Relaxed structures: TiB2

Superlattices of TiB2 and NbB2 were built with (10-10) interfaces. Each has n planes of Ti and then n of Nb, and n was varied. Each stands free: its atoms and lattice relaxed, so the two kinds of layer share one in-plane lattice. The two pure crystals are given unstrained, in the same structure.

TiB2 (P6/mmm), relaxed in optPBE-vdW (VASP):
{"group": "P6/mmm", "cell": {"a": 3.037, "c": 3.247}, "sites": [["B", "2d", "1/3", "2/3", 0.5], ["Ti", "1a", 0, 0, 0]]}

TiNbB4 (Pmmm), 1 + 1 superlattice, relaxed in r2SCAN (our DFT code):
{"group": "Pmmm", "cell": {"a": 3.069, "b": 3.264, "c": 5.319}, "sites": [["B", "2r", 0, 0.5, 0.3371], ["B", "2t", 0.5, 0.5, 0.1712], ["Nb", "1a", 0, 0, 0], ["Ti", "1d", 0.5, 0, 0.5]]}

TiNbB4 (Pmmm), 1 + 1 superlattice, relaxed in PBEsol (our DFT code):
{"group": "Pmmm", "cell": {"a": 3.062, "b": 3.229, "c": 5.306}, "sites": [["B", "2r", 0, 0.5, 0.337], ["B", "2t", 0.5, 0.5, 0.1712], ["Nb", "1a", 0, 0, 0], ["Ti", "1d", 0.5, 0, 0.5]]}

TiNbB4 (Pmmm), 1 + 1 superlattice, relaxed in optPBE-vdW (VASP):
{"group": "Pmmm", "cell": {"a": 3.08, "b": 3.291, "c": 5.337}, "sites": [["B", "2r", 0, 0.5, 0.3369], ["B", "2t", 0.5, 0.5, 0.1711], ["Nb", "1a", 0, 0, 0], ["Ti", "1d", 0.5, 0, 0.5]]}

TiNbB4 (Pmmm), 1 + 1 superlattice, relaxed in rVV10 (VASP):
{"group": "Pmmm", "cell": {"a": 3.077, "b": 3.287, "c": 5.332}, "sites": [["B", "2r", 0, 0.5, 0.3372], ["B", "2t", 0.5, 0.5, 0.1714], ["Nb", "1a", 0, 0, 0], ["Ti", "1d", 0.5, 0, 0.5]]}

TiNbB4 (Pmmm), 1 + 1 superlattice, relaxed in r2SCAN+SOC (our DFT code):
{"group": "Pmmm", "cell": {"a": 3.069, "b": 3.264, "c": 5.318}, "sites": [["B", "2r", 0, 0.5, 0.337], ["B", "2t", 0.5, 0.5, 0.1712], ["Nb", "1a", 0, 0, 0], ["Ti", "1d", 0.5, 0, 0.5]]}

TiNbB4 (Pmmm), 1 + 1 superlattice, relaxed in HSE06 (our DFT code):
{"group": "Pmmm", "cell": {"a": 3.058, "b": 3.241, "c": 5.303}, "sites": [["B", "2r", 0, 0.5, 0.3371], ["B", "2t", 0.5, 0.5, 0.1709], ["Nb", "1a", 0, 0, 0], ["Ti", "1d", 0.5, 0, 0.5]]}

TiNbB4 (Pmmm), 1 + 1 superlattice, relaxed in AM05 (SIESTA):
{"group": "Pmmm", "cell": {"a": 3.071, "b": 3.21, "c": 5.322}, "sites": [["B", "2r", 0, 0.5, 0.3365], ["B", "2t", 0.5, 0.5, 0.1707], ["Nb", "1a", 0, 0, 0], ["Ti", "1d", 0.5, 0, 0.5]]}

TiNbB4 (Pmma), 2 + 2 superlattice, relaxed in r2SCAN (our DFT code):
{"group": "Pmma", "cell": {"a": 3.07, "b": 3.272, "c": 10.622}, "sites": [["B", "2f", 0.25, 0.5, 0.2958], ["B", "2f", 0.25, 0.5, 0.4594], ["B", "2f", 0.25, 0.5, 0.7871], ["B", "2f", 0.25, 0.5, 0.9573], ["Nb", "2e", 0.25, 0, 0.1264], ["Ti", "2e", 0.25, 0, 0.6237]]}

TiNbB4 (Pmma), 2 + 2 superlattice, relaxed in PBEsol (our DFT code):
{"group": "Pmma", "cell": {"a": 3.063, "b": 3.236, "c": 10.598}, "sites": [["B", "2f", 0.25, 0.5, 0.2959], ["B", "2f", 0.25, 0.5, 0.4595], ["B", "2f", 0.25, 0.5, 0.7871], ["B", "2f", 0.25, 0.5, 0.9572], ["Nb", "2e", 0.25, 0, 0.1265], ["Ti", "2e", 0.25, 0, 0.6236]]}

TiNbB4 (Pmma), 2 + 2 superlattice, relaxed in optPBE-vdW (VASP):
{"group": "Pmma", "cell": {"a": 3.08, "b": 3.301, "c": 10.658}, "sites": [["B", "2f", 0.25, 0.5, 0.2957], ["B", "2f", 0.25, 0.5, 0.4594], ["B", "2f", 0.25, 0.5, 0.7872], ["B", "2f", 0.25, 0.5, 0.9574], ["Nb", "2e", 0.25, 0, 0.1264], ["Ti", "2e", 0.25, 0, 0.6236]]}

TiNbB4 (Pmma), 2 + 2 superlattice, relaxed in rVV10 (VASP):
{"group": "Pmma", "cell": {"a": 3.077, "b": 3.297, "c": 10.646}, "sites": [["B", "2f", 0.25, 0.5, 0.296], ["B", "2f", 0.25, 0.5, 0.4595], ["B", "2f", 0.25, 0.5, 0.7869], ["B", "2f", 0.25, 0.5, 0.9573], ["Nb", "2e", 0.25, 0, 0.1266], ["Ti", "2e", 0.25, 0, 0.6235]]}

TiNbB4 (Pmma), 2 + 2 superlattice, relaxed in r2SCAN+SOC (our DFT code):
{"group": "Pmma", "cell": {"a": 3.07, "b": 3.272, "c": 10.622}, "sites": [["B", "2f", 0.25, 0.5, 0.2958], ["B", "2f", 0.25, 0.5, 0.4594], ["B", "2f", 0.25, 0.5, 0.7871], ["B", "2f", 0.25, 0.5, 0.9573], ["Nb", "2e", 0.25, 0, 0.1264], ["Ti", "2e", 0.25, 0, 0.6237]]}

TiNbB4 (Pmma), 2 + 2 superlattice, relaxed in HSE06 (our DFT code):
{"group": "Pmma", "cell": {"a": 3.061, "b": 3.247, "c": 10.589}, "sites": [["B", "2f", 0.25, 0.5, 0.2957], ["B", "2f", 0.25, 0.5, 0.4594], ["B", "2f", 0.25, 0.5, 0.7872], ["B", "2f", 0.25, 0.5, 0.9573], ["Nb", "2e", 0.25, 0, 0.1263], ["Ti", "2e", 0.25, 0, 0.6237]]}

NbB2 (P6/mmm), relaxed in rVV10 (VASP):
{"group": "P6/mmm", "cell": {"a": 3.11, "c": 3.355}, "sites": [["B", "2d", "1/3", "2/3", 0.5], ["Nb", "1a", 0, 0, 0]]}
